Crystal record: LaCuN3 (R-3m)

This crystal was built from LaCuO3 (R-3c) by replacing O by N.

Method
Structure relaxed by r2SCAN in the program VASP. Also run on that structure: RPA@r2SCAN (VASP). Relaxed separately: PBEsol (Quantum ESPRESSO).

Computing times, on virtual CPUs of a shared AMD EPYC server
Method | k-points | One run
r2SCAN (VASP) | 7×7×7 | not given
PBEsol (Quantum ESPRESSO) | 7×7×7 | 1.9 min on 4 CPUs
v2-sregTM (VASP) | 7×7×7 | not given
LAK (VASP) | 7×7×7 | not given
RPA@r2SCAN (VASP) | n/a | not given
PBEsol+DMFT (w2dynamics) | 10×10×10 | not given
One run is the wall time to compute the 10-atom cell from scratch, at fixed geometry with those k-points, plus any analysis of its bands, orbitals and charges, which differs between methods. The RPA's time for a cell covers about twenty starts of its program, on the primitive cell and several k-meshes, which count as one run. DMFT's k-points and times are for primitive cells, which can have fewer atoms, and one run covers its bands and all the iterations of its loop.

To within 0.02 Å, the relaxed crystal has the higher symmetry Pm-3m. In a test of crystals so near a higher symmetry, about one in twenty had stopped over 1 meV per atom short of its minimum. The RPA's numerical error is about 5 meV per atom in a crystal with a clear gap and 15 in one without, or at times three times that, so it doesn't resolve smaller differences. The density of states is a broadened average over interpolated bands, and can be 20% or more from the value at the Fermi level itself.

Structure
The crystal is trigonal (R-3m). Its 10-atom cell in fractional coordinates:
a, b, c = 5.502, 5.502, 5.502 Å; α, β, γ = 59.91°, 59.91°, 59.91°
N 0.25 0.75 0.75
N 0.75 0.75 0.25
N 0.75 0.25 0.75
N 0.75 0.25 0.25
N 0.25 0.75 0.25
N 0.25 0.25 0.75
Cu 0 0 0
Cu 0.5 0.5 0.5
La 0.25 0.25 0.25
La 0.75 0.75 0.75

Properties
Property | Method and value
Formation energy (eV/atom) | r2SCAN gives 0.283, PBEsol gives 0.277, RPA@r2SCAN gives 0.481
Volume per atom (Å³) | r2SCAN gives 11.75, PBEsol gives 11.46
Density of states within 0.4 eV of E_F (states/eV per atom) | r2SCAN gives 0.69, PBEsol gives 0.71

It has no band gap in r2SCAN, and the states at the Fermi level are mainly N p. LDA in the program VASP disagrees on the formation energy, giving 0.073 eV/atom. The hybrid HSE06 in the program VASP has no result, as it failed a test of convergence. Dynamical mean-field theory (PBEsol+DMFT in w2dynamics; U = 9.4 eV and J = 0.98 eV on Cu d; a static U of 6 eV on N p; no 4f states) describes the paramagnet at 600 K. Such results depend on U and J, and some true Mott insulators stay metals. The paramagnet is a Fermi liquid. It has a mass enhancement of 1.0 and no large unscreened d moment.

Stability
At 0 K, the machine-learned potential MACE-MPA-0 finds it unstable, with imaginary vibration at the zone centre (down to 105i cm⁻¹). In r2SCAN it is unstable against its elements.